Relaxed structures: Ti3Co2Al2

Biaxial strain was applied to Ti3Co2Al2 in the (001) plane. Positive strain is tensile. Indices refer to the conventional cell of the ordered crystal (C2/m). The atoms and the rest of the lattice relaxed, so that the only stress is the imposed one.

Ti3Co2Al2 (C2/m), -1.5% biaxial strain in the (001) plane, relaxed in PBEsol (Quantum ESPRESSO):
{"group": "C2/m", "cell": {"a": 10.228, "b": 2.851, "c": 6.681, "beta": 102.23}, "sites": [["Al", "4i", 0.236, 0.5, 0.6615], ["Co", "4i", 0.0685, 0.5, 0.2148], ["Ti", "2c", 0, 0, 0.5], ["Ti", "4i", 0.1309, 0, 0.9278]]}

Ti3Co2Al2 (C2/m), -0.75% biaxial strain in the (001) plane, relaxed in PBEsol (Quantum ESPRESSO):
{"group": "C2/m", "cell": {"a": 10.307, "b": 2.872, "c": 6.631, "beta": 102.99}, "sites": [["Al", "4i", 0.2343, 0.5, 0.6605], ["Co", "4i", 0.0705, 0.5, 0.2162], ["Ti", "2c", 0, 0, 0.5], ["Ti", "4i", 0.1301, 0, 0.9273]]}

Ti3Co2Al2 (C2/m), +0.75% biaxial strain in the (001) plane, relaxed in PBEsol (Quantum ESPRESSO):
{"group": "C2/m", "cell": {"a": 10.463, "b": 2.916, "c": 6.547, "beta": 104.13}, "sites": [["Al", "4i", 0.2317, 0.5, 0.6587], ["Co", "4i", 0.0736, 0.5, 0.2183], ["Ti", "2c", 0, 0, 0.5], ["Ti", "4i", 0.1285, 0, 0.9269]]}

Ti3Co2Al2 (C2/m), +1.5% biaxial strain in the (001) plane, relaxed in PBEsol (Quantum ESPRESSO):
{"group": "C2/m", "cell": {"a": 10.541, "b": 2.937, "c": 6.506, "beta": 104.6}, "sites": [["Al", "4i", 0.2306, 0.5, 0.6577], ["Co", "4i", 0.0749, 0.5, 0.2192], ["Ti", "2c", 0, 0, 0.5], ["Ti", "4i", 0.1276, 0, 0.9269]]}

Ti3Co2Al2 (C2/m), +1.5% biaxial strain in the (001) plane, other dimensions held, relaxed in PBEsol (Quantum ESPRESSO):
{"group": "C2/m", "cell": {"a": 10.54, "b": 2.937, "c": 6.593, "beta": 103.79}, "sites": [["Al", "4i", 0.2327, 0.5, 0.6599], ["Co", "4i", 0.0726, 0.5, 0.2175], ["Ti", "2c", 0, 0, 0.5], ["Ti", "4i", 0.1281, 0, 0.9271]]}
